Crystal record: BeHg4S5 (R3m)

BeHg4S5 was derived from BeZn4S5 (R3m; itself made from ZnS by substitution) by replacing Zn by Hg.

How was it computed?
VASP relaxed the cell in r2SCAN, with PBE PAW potentials (Be, S, Hg), a 500 eV cutoff, Gaussian smearing of 0.1 eV. That geometry also served for the hybrid HSE06 (VASP). A copy was also relaxed with PBEsol (VASP).

Computing times, on virtual CPUs of a shared Intel Xeon server
Method | k-points | One run
r2SCAN (VASP) | 7×7×7 | 3.5 min on 12 CPUs
PBEsol (VASP) | 7×7×7 | 3.1 min on 2 CPUs
mBEEF (VASP) | 7×7×7 | 4.7 min on 4 CPUs
HSE06 (VASP) | 4×4×4 | 14 min on 16 CPUs
One run is the wall time to compute the 10-atom cell from scratch, at fixed geometry with those k-points, plus any analysis of its bands, orbitals and charges, which differs between methods.

A machine-learned potential finds that this structure, once disturbed, distorts and gains at least 40 meV per atom. Spin-orbit coupling is left out of the properties listed below, though the crystal holds Hg. The formation energy's elemental references include the S8 molecule.

Where are the atoms?
data_BeHg4S5
_symmetry_space_group_name_H-M 'R3m'
_symmetry_Int_Tables_number 160
_cell_length_a 4.017
_cell_length_b 4.017
_cell_length_c 50.742
_cell_angle_alpha 90
_cell_angle_beta 90
_cell_angle_gamma 120
loop_
_atom_site_label
_atom_site_fract_x
_atom_site_fract_y
_atom_site_fract_z
Be1 0 0 0.1988
S1 0 0 0.9477
S2 0 0 0.5433
S3 0 0 0.1586
S4 0 0 0.7553
S5 0 0 0.3515
Hg1 0 0 0.9969
Hg2 0 0 0.5928
Hg3 0 0 0.8044
Hg4 0 0 0.4007

What does the calculation predict?
Property | r2SCAN | HSE06 | PBEsol
Band gap (eV) | 0.23 | 0.83 | 0.00
Formation energy (eV/atom) | −0.301 | n/a | −0.264
Volume per atom (Å³) | 23.64 | n/a | 23.10

The r2SCAN gap is so narrow that the bands may be crossed or inverted.

What is known of its stability?
At 0 K, the machine-learned potential PET-OMat-S finds it unstable, with imaginary vibration in a supercell of 40 atoms (down to 134i cm⁻¹).